Orthorhombic Ta4ZnPd5 from first principles

This crystal was built from Ta2Pd3 (I4/mmm) by replacing 16.7% of the Pd by Pt in an ordered pattern, then replacing Pt by Zn.

How was it computed?
The geometry is from r2SCAN (500 eV cutoff) under symmetry constraints. Values from the hybrid HSE12, PBEsol and the machine-learned potential PET-OMat-S follow a separate relaxation.

Computing times, on virtual CPUs of a shared AMD EPYC server
Method | k-points | One run
r2SCAN | 7×8×7 | 1.7 min on 1 CPU
PBEsol | 7×8×7 | 67 s on 1 CPU
r2SCAN+rVV10 | 7×8×7 | 79 s on 1 CPU
HSE12 | 7×8×7 | 77 s on 12 CPUs
PET-OMat-S | n/a | under 1 s on 1 CPU
One run is the wall time to compute the 10-atom cell from scratch, at fixed geometry with those k-points, plus any analysis of its bands, orbitals and charges, which differs between methods.

HSE12 tends to make a metal's bands too wide and its moments too large, so a GGA is often nearer to measurement. HSE12 is a refit of the screened hybrid HSE06, with more exact exchange. The density of states is a broadened average over interpolated bands, and can be 20% or more from the value at the Fermi level itself.

Where are the atoms?
data_Ta4ZnPd5
_symmetry_space_group_name_H-M 'Cmmm'
_symmetry_Int_Tables_number 65
_cell_length_a 3.987
_cell_length_b 19.887
_cell_length_c 3.991
_cell_angle_alpha 90
_cell_angle_beta 90
_cell_angle_gamma 90
loop_
_atom_site_label
_atom_site_fract_x
_atom_site_fract_y
_atom_site_fract_z
Zn1 0 0 0
Pd1 0 0.5 0.5
Pd2 0 0.1992 0
Pd3 0 0.3018 0.5
Ta1 0 0.3986 0
Ta2 0 0.101 0.5

What does the calculation predict?
Formation energy (eV/atom): r2SCAN gives −0.241, PBEsol gives −0.261, PET-OMat-S gives −0.268
Volume per atom (Å³): r2SCAN gives 15.82, HSE12 gives 15.83, PBEsol gives 15.52, PET-OMat-S gives 16.14
Bulk modulus (GPa): PBEsol gives 205, PET-OMat-S gives 173
Density of states at E_F (states/eV per atom): r2SCAN gives 0.75, HSE12 gives 0.57, PBEsol gives 0.77
Shear modulus (GPa): PBEsol gives 68, PET-OMat-S gives 52
Debye temperature from elasticity (K): PBEsol gives 294, PET-OMat-S gives 259
Highest phonon at Γ (cm⁻¹): r2SCAN gives 212, PBEsol gives 213, PET-OMat-S gives 203

It has no band gap in r2SCAN, and the states at the Fermi level are mainly Ta d and Pd d. It has none in HSE12 either.

What is known of its stability?
At 0 K, r2SCAN finds no imaginary vibration at the zone centre.